Relaxed structures: BaSrTi2O6

A uniaxial stress strained BaSrTi2O6 along [110]. Positive strain is tensile. Indices refer to the conventional cell of the ordered crystal (P4/mmm). On the cubic axes of the simpler crystal in which Sr and Ba aren't told apart, [110] is of the type <100>. The atoms and the rest of the lattice relaxed, so that the only stress is the imposed one.

BaSrTi2O6 (P4/mmm), -1% uniaxial strain along [110], relaxed in PBE (GPAW):
{"group": "Cmmm", "cell": {"a": 7.897, "b": 8.0, "c": 3.992}, "sites": [["Ba", "2d", 0, 0, 0.5], ["O", "4f", 0.25, 0.25, 0.5], ["O", "4g", 0.2447, 0.5, 0], ["O", "4i", 0, 0.2522, 0], ["Sr", "2c", 0, 0.5, 0.5], ["Ti", "4e", 0.25, 0.25, 0]]}

BaSrTi2O6 (P4/mmm), +1% uniaxial strain along [110], relaxed in PBE (GPAW):
{"group": "Cmmm", "cell": {"a": 7.955, "b": 8.057, "c": 3.973}, "sites": [["Ba", "2d", 0, 0, 0.5], ["O", "4f", 0.25, 0.25, 0.5], ["O", "4g", 0.2448, 0.5, 0], ["O", "4i", 0, 0.2524, 0], ["Sr", "2c", 0, 0.5, 0.5], ["Ti", "4e", 0.25, 0.25, 0]]}

BaSrTi2O6 (P4/mmm), +2% uniaxial strain along [110], relaxed in PBE (GPAW):
{"group": "Cmmm", "cell": {"a": 7.933, "b": 8.136, "c": 3.964}, "sites": [["Ba", "2d", 0, 0, 0.5], ["O", "4f", 0.25, 0.25, 0.5], ["O", "4g", 0.2435, 0.5, 0], ["O", "4i", 0, 0.2512, 0], ["Sr", "2c", 0, 0.5, 0.5], ["Ti", "4e", 0.25, 0.25, 0]]}

BaSrTi2O6 (P4/mmm), +2% uniaxial strain along [110], other dimensions held, relaxed in PBE (GPAW):
{"group": "Cmmm", "cell": {"a": 7.977, "b": 8.136, "c": 3.983}, "sites": [["Ba", "2d", 0, 0, 0.5], ["O", "4f", 0.25, 0.25, 0.5], ["O", "4g", 0.2442, 0.5, 0], ["O", "4i", 0, 0.2516, 0], ["Sr", "2c", 0, 0.5, 0.5], ["Ti", "4e", 0.25, 0.25, 0]]}
